Relaxed structures: Y2Sc3AlN6

One point defect at a time was put into Y2Sc3AlN6: N vacancy (next to 1 Al); N vacancy (next to 1 Sc and 4 Y). The perfect cell has 36 atoms. Its lattice was held, and the atoms relaxed.

Y2Sc3AlN6 (Cm), relaxed in PBEsol (Quantum ESPRESSO):
{"group": "Cm", "cell": {"a": 10.622, "b": 3.198, "c": 9.341, "beta": 115.75}, "sites": [["Al", "2a", 0.1661, 0.5, 0.3658], ["N", "2a", 0.0228, 0, 0.2702], ["N", "2a", 0.1617, 0.5, 0.5761], ["N", "2a", 0.1722, 0.5, 0.0591], ["N", "2a", 0.3221, 0, 0.4202], ["N", "2a", 0.3264, 0, 0.8973], ["N", "2a", 0.4954, 0.5, 0.7355], ["Sc", "2a", 0.1659, 0.5, 0.8255], ["Sc", "2a", 0.3302, 0, 0.6643], ["Sc", "2a", 0.497, 0.5, 0.5085], ["Y", "2a", 0.003, 0, 0.9997], ["Y", "2a", 0.3371, 0, 0.1778]]}

A neutral N vacancy (next to 1 Al) in Y2Sc3AlN6 (Cm), 36-atom cell, relaxed in PBEsol (Quantum ESPRESSO):
35
Lattice="-5.3105 -4.7964 0.0627 -5.3105 4.7964 0.0627 3.9588 0 -8.4602" pbc="T T T"
Y 3.917 0 -8.421
N 0.099 0 -7.566
N -5.203 -1.587 -7.479
N -5.203 1.587 -7.479
Sc -3.758 0 -6.984
Sc -3.812 -3.193 -6.893
Sc -3.812 3.193 -6.893
N -2.345 -1.598 -6.159
N -2.345 1.598 -6.159
N -7.64 0 -6.093
Sc -0.928 -3.144 -5.597
Sc -0.887 0 -5.582
Sc -0.928 3.144 -5.597
N -4.751 -3.182 -4.794
N -4.751 3.182 -4.794
Sc -3.212 -1.659 -4.186
Sc -8.591 0 -4.173
Sc -3.212 1.659 -4.186
N -7.093 -1.612 -3.46
N -1.786 0 -3.527
N -7.093 1.612 -3.46
Al -5.619 -3.209 -3
Al -5.619 3.209 -3
Al -5.664 0 -2.944
N -4.495 -1.595 -2.251
N 0.809 0 -2.3
N -4.495 1.595 -2.251
Y -2.892 -3.198 -1.433
Y -2.871 0 -1.435
Y -2.892 3.198 -1.433
N -1.581 -1.605 -0.507
N -6.883 0 -0.45
N -1.581 1.605 -0.507
Y -5.328 -1.606 0.057
Y -5.328 1.606 0.057

A neutral N vacancy (next to 1 Sc and 4 Y) in Y2Sc3AlN6 (Cm), 36-atom cell, relaxed in PBEsol (Quantum ESPRESSO):
35
Lattice="-5.3105 -4.7964 0.0627 -5.3105 4.7964 0.0627 3.9588 0 -8.4602" pbc="T T T"
Y -1.364 -4.778 -8.376
Y -1.377 -1.599 -8.386
Y -1.364 1.58 -8.376
N 0.105 0.003 -7.591
N -5.22 -1.599 -7.521
N -5.206 1.596 -7.528
Sc -3.796 -3.205 -6.903
Sc -3.796 0.007 -6.903
Sc -3.856 3.198 -6.758
N -2.347 -1.599 -6.17
N -2.359 1.61 -6.183
N -7.669 -0.011 -6.12
Sc -0.901 0.011 -5.562
Sc -6.196 -1.599 -5.525
Sc -6.211 1.588 -5.499
N -4.75 -3.197 -4.799
N -4.75 -0.001 -4.799
N -4.749 3.198 -4.794
Sc -3.293 -1.599 -4.25
Sc -8.586 0.01 -4.154
Sc -3.275 1.589 -4.216
N -1.755 0.011 -3.514
N -7.065 1.588 -3.452
N -7.056 -1.599 -3.445
Al -0.335 -1.599 -3.059
Al -5.637 -3.173 -3.006
Al -5.637 -0.025 -3.006
N 0.856 0.034 -2.277
N -4.468 -1.599 -2.232
N -4.454 1.564 -2.215
Y -2.891 -3.214 -1.483
Y -2.891 0.017 -1.483
Y -2.88 3.198 -1.435
N -6.884 0.022 -0.454
N -1.573 1.577 -0.516
